Relaxed structures: CaAgSb

In CaAgSb, every Ca atom was replaced by Mg, Sr or Ba. Each began in the structure of CaAgSb, and the atoms and the lattice relaxed within its symmetry.

CaAgSb (P63mc), relaxed in r2SCAN (VASP):
{"group": "P6_3mc", "cell": {"a": 4.737, "c": 7.737}, "sites": [["Ag", "2b", "1/3", "2/3", 0.1952], ["Ca", "2a", 0, 0, 0.0003], ["Sb", "2b", "1/3", "2/3", 0.784]]}

CaAgSb (P63mc), relaxed in LDA (GPAW):
{"group": "P6_3mc", "cell": {"a": 4.63, "c": 7.444}, "sites": [["Ag", "2b", "1/3", "2/3", 0.1916], ["Ca", "2a", 0, 0, 0.0012], ["Sb", "2b", "1/3", "2/3", 0.7866]]}

MgAgSb (P63mc), unstable to distortion according to a learned potential, relaxed in PBEsol (VASP):
{"group": "P6_3mc", "cell": {"a": 4.516, "c": 7.529}, "sites": [["Ag", "2b", "1/3", "2/3", 0.167], ["Mg", "2a", 0, 0, 0.0152], ["Sb", "2b", "1/3", "2/3", 0.7973]]}

MgAgSb (P63mc), unstable to distortion according to a learned potential, relaxed in LDA (GPAW):
{"group": "P6_3mc", "cell": {"a": 4.452, "c": 7.473}, "sites": [["Ag", "2b", "1/3", "2/3", 0.1648], ["Mg", "2a", 0, 0, 0.0173], ["Sb", "2b", "1/3", "2/3", 0.7974]]}

SrAgSb (P63/mmc), relaxed in r2SCAN (VASP):
{"group": "P6_3/mmc", "cell": {"a": 4.779, "c": 8.688}, "sites": [["Ag", "2d", "1/3", "2/3", 0.75], ["Sb", "2c", "1/3", "2/3", 0.25], ["Sr", "2a", 0, 0, 0]]}

SrAgSb (P63mc), held on the lattice of CaAgSb, relaxed in r2SCAN (VASP):
{"group": "P6_3mc", "cell": {"a": 4.737, "c": 7.738}, "sites": [["Ag", "2b", "1/3", "2/3", 0.2165], ["Sb", "2b", "1/3", "2/3", 0.7671], ["Sr", "2a", 0, 0, 0.4959]]}
